Cu5AgP (P4/mmm)

Cu5AgP was built from Pd5AgP (P4/mmm) by replacing Pd by Cu.

VASP relaxed the cell in r2SCAN, with PBE PAW potentials (P, Cu, Ag), a 500 eV cutoff, Gaussian smearing of 0.1 eV. A copy was also relaxed with PBEsol (GPAW) and the machine-learned potential PET-OMat-S.

Computing times, on virtual CPUs of a shared AMD EPYC server
Method | k-points | One run
r2SCAN (VASP) | 9×9×5 | not given
PBEsol (GPAW) | 9×9×5 | 2 min on 2 CPUs
revTPSS (VASP) | 9×9×5 | not given
PET-OMat-S | n/a | under 1 s on 1 CPU
One run is the wall time to compute the 7-atom cell from scratch, at fixed geometry with those k-points, plus any analysis of its bands, orbitals and charges, which differs between methods.

The formation energy's elemental references include orthorhombic P. Optical values are for the mean permittivity over polarisations, from direct transitions, broadened by 0.1 eV or more, and lack excitons, local fields and phonons. They have a k-mesh of their own (16×16×10), which can leave them a few per cent off. Free electrons have Gaussian fillings of 0.2 eV here, and an assumed damping of 0.1 eV. In tests on known metals, the reflectance of orange or red light was typically 5 points off, but up to 30 in coloured ones such as copper and gold. In tests on known crystals, the index and extinction at 193 nm were typically 0.1 off, and at times 0.6. The density of states is a broadened average over interpolated bands, and can be 20% or more from the value at the Fermi level itself.

The crystal is tetragonal (P4/mmm). Its primitive cell in POSCAR format:
Cu5AgP
1.0
3.8778 0 0
0 3.8778 0
0 0 6.154
P Cu Ag
1 5 1
Direct
0 0 0.5
0 0 0
0 0.5 0.291
0 0.5 0.709
0.5 0 0.291
0.5 0 0.709
0.5 0.5 0

Property | r2SCAN | PBEsol | PET-OMat-S
Formation energy (eV/atom) | 0.024 | 0.013 | 0.021
Volume per atom (Å³) | 13.22 | 13.07 | 13.54
Reflectance at 589 nm (%) | 59.1 | 64.5 | n/a
Refractive index at 589 nm | 2.28 | 1.99 | n/a
Extinction coefficient at 193 nm | 1.62 | 1.64 | n/a
Bulk modulus (GPa) | n/a | n/a | 119
Density of states at E_F (states/eV per atom) | 0.30 | 0.33 | n/a

It has no band gap in r2SCAN.

At 0 K, PET-OMat-S finds no imaginary vibration in a supercell of 56 atoms. In r2SCAN it is unstable against its elements.